Relaxed structures: Y2Sc2AlN5

In Y2Sc2AlN5, every Sc atom was replaced by Ga or In. Each began in the structure of Y2Sc2AlN5, and the atoms and the lattice relaxed within its symmetry.

Y2Ga2AlN5 (R-3m), held on the lattice of Y2Sc2AlN5, relaxed in PBEsol (VASP):
{"group": "R-3m", "cell": {"a": 3.233, "c": 39.229}, "sites": [["Al", "3a", 0, 0, 0], ["Ga", "6c", 0, 0, 0.1985], ["N", "3b", 0, 0, 0.5], ["N", "6c", 0, 0, 0.1041], ["N", "6c", 0, 0, 0.3039], ["Y", "6c", 0, 0, 0.4005]]}
